Crystal record: YAuSi (P-6m2)

The starting structure is a calculated one from the Alexandria database (agm003160726).

Our DFT code relaxed the cell in PBEsol, with our DFT code's soft PAW datasets, plane waves to 420 eV, Gaussian smearing of 0.1 eV. A copy was also relaxed with the machine-learned potential SevenNet-l3i5.

Computing times, on virtual CPUs of a shared AMD EPYC server
Method | k-points | One run
PBEsol (our DFT code) | 10×10×10 | 18 s on 1 CPU
r2SCAN (our DFT code) | 10×10×10 | 12 s on 1 CPU
OFR2 (VASP) | 10×10×10 | not given
HSE06 (our DFT code) | 8×8×8 | 37 s on 2 CPUs
RPA@r2SCAN (VASP) | n/a | not given
SevenNet-l3i5 | n/a | under 1 s on 1 CPU
One run is the wall time to compute the 3-atom cell from scratch, at fixed geometry with those k-points, plus any analysis of its bands, orbitals and charges, which differs between methods. The RPA's time for a cell covers about twenty starts of its program, on the primitive cell and several k-meshes, which count as one run.

The plasma energy is the unscreened one, from the bands' slopes on the Fermi surface, which was sampled on a fine grid of its own, and not on the k-mesh. It is not the plasmon's energy, which is shifted by transitions between bands. Among metals that have been measured, Drude fits to optical data mostly come within 10% of such values for simple and noble metals. They are up to about 40% lower for transition metals and their compounds, and lower still for strongly correlated ones. The mean over directions is a root mean square, and can be far from the value in any one direction: here the values in the basal plane and along c differ by a factor of up to 1.7. Spin-orbit coupling can matter with Au: in tests on metals with 5d elements, it lowered the plasma energy by 5% typically and 17% at most. The product ρλ of resistivity and mean free path follows from the Fermi surface alone, which was sampled on a fine grid of its own, and not on the k-mesh. It assumes one mean free path λ for all electrons, and gives neither ρ nor λ by itself. The smaller it is, the less resistivity a thin film's or wire's surfaces add. As a guide to real films it is rough: among metals that have been measured, fits to resistivity against thickness match it for some, and are larger for most, at times tenfold. The mean over directions is a harmonic one, and can be far from the value in any one direction: here the values in the basal plane and along c differ by a factor of up to 3.8. Spin-orbit coupling can matter with Au: in tests on W and Pt, it raised ρλ by 10 to 25%.

Property | PBEsol | SevenNet-l3i5
Formation energy (eV/atom) | −0.902 | −0.812
Volume per atom (Å³) | 19.74 | 20.67
Drude plasma energy (mean over directions), in eV | 4.95 | n/a
Resistivity times mean free path, ρλ (mean over directions), in 10⁻¹⁶ Ω m² | 13.0 | n/a

It has no band gap in PBEsol. It has none in HSE06 either.

A sample of this composition has been made, with a cell that fits P63mc (Fornasini et al., 1992).

At 0 K, PBEsol finds an imaginary vibration in a supercell of 192 atoms, which may only come from too few k-points, though PBEsol in the program VASP finds no imaginary vibration at the zone centre. The RPA's numerical error is about 5 meV per atom in a crystal with a clear gap and 15 in one without, or at times three times that, so it doesn't resolve smaller differences. In RPA@r2SCAN (VASP), at the PBEsol geometry and so with some strain energy, this crystal's formation energy from the elements is −0.813 eV/atom.

The crystal is hexagonal (P-6m2). Its primitive cell in JSON:
{"lattice_angstrom": [[4.274, 0.0, 0.0], [-2.137, 3.7014, 0.0], [0.0, 0.0, 3.7425]], "species": ["Si", "Y", "Au"], "fractional": [[0.6667, 0.3333, 0.5], [0.0, 0.0, 0.0], [0.3333, 0.6667, 0.5]]}